Relaxed structures: Al3NPAs

In Al3NPAs, one P atom in 4 was replaced by Si or Te. All runs used one cell of 24 atoms, in which the atoms and the lattice relaxed.

Si substituting for P in Al3NPAs (P3m1), 1 in 4, relaxed in r2SCAN (VASP):
{"group": "P3m1", "cell": {"a": 7.299, "c": 9.209}, "sites": [["Al", "1a", 0, 0, 0.3013], ["Al", "1b", "1/3", "2/3", 0.0492], ["Al", "1c", "2/3", "1/3", 0.6572], ["Al", "3d", 0.1684, 0.3369, 0.6676], ["Al", "3d", 0.3389, 0.1695, 0.0423], ["Al", "3d", 0.5022, 0.0045, 0.3048], ["As", "1c", "2/3", "1/3", 0.9197], ["As", "3d", 0.1675, 0.335, 0.9313], ["N", "1b", "1/3", "2/3", 0.2523], ["N", "3d", 0.3439, 0.172, 0.2463], ["P", "3d", 0.0017, 0.5009, 0.5617], ["Si", "1a", 0, 0, 0.5588]]}

Si substituting for P in Al3NPAs (P3m1), 1 in 4, relaxed in PBEsol (VASP):
{"group": "P3m1", "cell": {"a": 7.279, "c": 9.246}, "sites": [["Al", "1a", 0, 0, 0.2997], ["Al", "1b", "1/3", "2/3", 0.051], ["Al", "1c", "2/3", "1/3", 0.6552], ["Al", "3d", 0.168, 0.336, 0.6679], ["Al", "3d", 0.34, 0.17, 0.0438], ["Al", "3d", 0.5018, 0.0036, 0.3042], ["As", "1c", "2/3", "1/3", 0.9174], ["As", "3d", 0.1675, 0.335, 0.9311], ["N", "1b", "1/3", "2/3", 0.254], ["N", "3d", 0.3435, 0.1718, 0.2477], ["P", "3d", 0.003, 0.5015, 0.5605], ["Si", "1a", 0, 0, 0.5571]]}

Te substituting for P in Al3NPAs (P3m1), 1 in 4, spin-polarized, relaxed in r2SCAN (VASP):
{"group": "P3m1", "cell": {"a": 7.421, "c": 9.161}, "sites": [["Al", "1a", 0, 0, 0.2627], ["Al", "1b", "1/3", "2/3", 0.0506], ["Al", "1c", "2/3", "1/3", 0.6644], ["Al", "3d", 0.1822, 0.3644, 0.6728], ["Al", "3d", 0.3376, 0.1688, 0.0423], ["Al", "3d", 0.5093, 0.0186, 0.3024], ["As", "1c", "2/3", "1/3", 0.9246], ["As", "3d", 0.1677, 0.3354, 0.9353], ["N", "1b", "1/3", "2/3", 0.2533], ["N", "3d", 0.3621, 0.1811, 0.2476], ["P", "3d", 0.5016, 0.0033, 0.5628], ["Te", "1a", 0, 0, 0.5548]]}

Te substituting for P in Al3NPAs (P3m1), 1 in 4, spin-polarized, relaxed in PBEsol (VASP):
{"group": "P3m1", "cell": {"a": 7.375, "c": 9.216}, "sites": [["Al", "1a", 0, 0, 0.2713], ["Al", "1b", "1/3", "2/3", 0.0506], ["Al", "1c", "2/3", "1/3", 0.6633], ["Al", "3d", 0.1841, 0.3682, 0.6734], ["Al", "3d", 0.3377, 0.1688, 0.043], ["Al", "3d", 0.5022, 0.0043, 0.3001], ["As", "1c", "2/3", "1/3", 0.9246], ["As", "3d", 0.1675, 0.335, 0.9342], ["N", "1b", "1/3", "2/3", 0.2545], ["N", "3d", 0.3425, 0.1712, 0.2484], ["P", "3d", 0.502, 0.004, 0.5593], ["Te", "1a", 0, 0, 0.5602]]}
